Orthorhombic Gd3Ag4Ge4 from first principles

The starting structure is that of Lu3Cu4Ge4 (Immm), with Lu replaced by Gd, and Cu replaced by Ag.

VASP relaxed the atoms and the lattice in PBE+U, with PBE PAW potentials (Ge_d, Ag, Gd), a 520 eV cutoff, Gaussian smearing of 0.1 eV, U = 6 eV on Gd f and 6×4×2 k-points along the computed cell's own vectors. The spins are collinear and spin–orbit coupling is left out, so no moment has an orbital part. An atom's moment is the part within a sphere round it, so the atoms' moments needn't add up to the cell's. In a test, a search of spin orders like the one below ended with antiparallel spins for three in four known antiferromagnets, and with parallel ones for seven in eight ferromagnets.

Computing times, on virtual CPUs of a shared server
Method | k-points | Work | Runs | Total CPU time
PBE+U (VASP) | 6×4×2 | 1 cell of 22 atoms, relaxed | 8 | 51 h
A total includes any relaxation, mostly from another method's geometry, and further runs for band edges, spin states, other properties or references, whose cells and meshes can differ.

The PBE+U formation energy is against the pure elements, each relaxed by the same method, and has no fitted corrections. In a test on known compounds, such values lay typically 0.05 eV per atom from measured enthalpies, and over 0.18 in one case of ten. It doesn't show whether the crystal is stable against other compounds.

Property | Method and value
Net spin moment of the 22-atom cell | PBE+U gives 0.00 μB
Formation energy | PBE+U gives −0.517 eV/atom
Volume | PBE+U gives 20.91 Å³ per atom

In PBE+U the state given has antiparallel spins that cancel, and no gap or one of under 0.1 eV. Its spins started with sizes of 7 μB on Gd. The cell was doubled to hold this order. The crystal was first relaxed from a start with parallel spins, and two other patterns of signs were then tried at that geometry. The lower lay 4 meV per atom of Gd below the first state, so it was relaxed in its turn and is the one given. The first had parallel spins, with a net moment of 42.96 μB for this cell. So small a difference leaves the true order open. The relaxation kept the symmetry of the atoms and their starting spins. Any distortions of under 0.02 Å were then averaged out.

The crystal is orthorhombic (Immm). Its 22-atom cell in fractional coordinates:
a, b, c = 4.388, 7.16, 14.642 Å; α, β, γ = 90°, 90°, 90°
Ge 0 0.5 0.2172
Ge 0.5 0 0.2828
Ge 0.5 0.1833 0
Ge 0.5 0.8167 0
Ge 0.5 0 0.7172
Ge 0 0.5 0.7828
Ge 0 0.6833 0.5
Ge 0 0.3167 0.5
Ag 0 0.1958 0.3308
Ag 0 0.8042 0.3308
Ag 0.5 0.6958 0.1692
Ag 0.5 0.3042 0.1692
Ag 0.5 0.6958 0.8308
Ag 0.5 0.3042 0.8308
Ag 0 0.1958 0.6692
Ag 0 0.8042 0.6692
Gd 0 0.5 0
Gd 0 0 0.1257
Gd 0.5 0.5 0.3743
Gd 0.5 0 0.5
Gd 0.5 0.5 0.6257
Gd 0 0 0.8743

Spin moments in μB, in the same order of atoms:
PBE+U: 0.00 0.00 −0.04 −0.04 0.00 0.00 0.04 0.04 0.00 0.00 0.00 0.00 0.00 0.00 0.00 0.00 6.95 6.92 −6.92 −6.95 −6.92 6.92

The measured lattice constant a is 4.34 Å (Morosan et al., 2004), while PBE+U gives 4.388 Å. The measured lattice constant b is 7.07 Å (Morosan et al., 2004), while PBE+U gives 7.160 Å. The measured lattice constant c is 14.49 Å (Morosan et al., 2004), while PBE+U gives 14.642 Å.